Relaxed structures: CrF2

Biaxial strain was applied to CrF2 in the (100) plane. Positive strain is tensile. The atoms and the rest of the lattice relaxed, so that the only stress is the imposed one.

CrF2 (P21/c), spin-polarized, relaxed in PBE+D3(BJ) (our DFT code):
{"group": "P2_1/c", "cell": {"a": 3.604, "b": 4.672, "c": 5.514, "beta": 121.13}, "sites": [["Cr", "2a", 0, 0, 0], ["F", "4e", 0.2433, 0.1971, 0.7927]]}

CrF2 (P21/c), spin-polarized, relaxed in r2SCAN+rVV10 (our DFT code):
{"group": "P2_1/c", "cell": {"a": 3.564, "b": 4.631, "c": 5.491, "beta": 122.18}, "sites": [["Cr", "2a", 0, 0, 0], ["F", "4e", 0.248, 0.194, 0.7937]]}

CrF2 (P21/c), spin-polarized, relaxed in LDA (SIESTA):
{"group": "P2_1/c", "cell": {"a": 3.454, "b": 4.55, "c": 5.376, "beta": 121.73}, "sites": [["Cr", "2a", 0, 0, 0], ["F", "4e", 0.2495, 0.1809, 0.7826]]}

CrF2 (P21/c), -1.2% biaxial strain in the (100) plane, spin-polarized, relaxed in PBE+D3(BJ) (our DFT code):
{"group": "P2_1/c", "cell": {"a": 3.624, "b": 4.615, "c": 5.446, "beta": 119.93}, "sites": [["Cr", "2a", 0, 0, 0], ["F", "4e", 0.2424, 0.1864, 0.7834]]}

CrF2 (P21/c), -1.2% biaxial strain in the (100) plane, spin-polarized, relaxed in r2SCAN+rVV10 (our DFT code):
{"group": "P2_1/c", "cell": {"a": 3.57, "b": 4.578, "c": 5.428, "beta": 120.86}, "sites": [["Cr", "2a", 0, 0, 0], ["F", "4e", 0.2452, 0.1811, 0.7818]]}

CrF2 (P21/c), +1.2% biaxial strain in the (100) plane, spin-polarized, relaxed in PBE+D3(BJ) (our DFT code):
{"group": "P2_1/c", "cell": {"a": 3.584, "b": 4.727, "c": 5.579, "beta": 122.22}, "sites": [["Cr", "2a", 0, 0, 0], ["F", "4e", 0.2426, 0.2057, 0.7997]]}

CrF2 (P21/c), +1.2% biaxial strain in the (100) plane, spin-polarized, relaxed in r2SCAN+rVV10 (our DFT code):
{"group": "P2_1/c", "cell": {"a": 3.55, "b": 4.69, "c": 5.562, "beta": 123.65}, "sites": [["Cr", "2a", 0, 0, 0], ["F", "4e", 0.2516, 0.2094, 0.8081]]}

CrF2 (P21/c), +2.4% biaxial strain in the (100) plane, spin-polarized, relaxed in PBE+D3(BJ) (our DFT code):
{"group": "P2_1/c", "cell": {"a": 3.557, "b": 4.783, "c": 5.645, "beta": 123.16}, "sites": [["Cr", "2a", 0, 0, 0], ["F", "4e", 0.2392, 0.211, 0.8031]]}

CrF2 (P21/c), +2.4% biaxial strain in the (100) plane, spin-polarized, relaxed in r2SCAN+rVV10 (our DFT code):
{"group": "P2_1/c", "cell": {"a": 3.527, "b": 4.745, "c": 5.628, "beta": 124.63}, "sites": [["Cr", "2a", 0, 0, 0], ["F", "4e", 0.2481, 0.2152, 0.8119]]}

CrF2 (P21/c), +2.4% biaxial strain in the (100) plane, spin-polarized, relaxed in LDA (SIESTA):
{"group": "P2_1/c", "cell": {"a": 3.418, "b": 4.655, "c": 5.509, "beta": 124.13}, "sites": [["Cr", "2a", 0, 0, 0], ["F", "4e", 0.2576, 0.2052, 0.8055]]}

CrF2 (P21/c), +2.4% biaxial strain in the (100) plane, other dimensions held, spin-polarized, relaxed in PBE+D3(BJ) (our DFT code):
{"group": "P2_1/c", "cell": {"a": 3.626, "b": 4.783, "c": 5.645, "beta": 121.68}, "sites": [["Cr", "2a", 0, 0, 0], ["F", "4e", 0.2308, 0.2096, 0.7981]]}

CrF2 (P21/c), +2.4% biaxial strain in the (100) plane, other dimensions held, spin-polarized, relaxed in r2SCAN+rVV10 (our DFT code):
{"group": "P2_1/c", "cell": {"a": 3.59, "b": 4.745, "c": 5.627, "beta": 122.88}, "sites": [["Cr", "2a", 0, 0, 0], ["F", "4e", 0.2374, 0.2085, 0.8016]]}
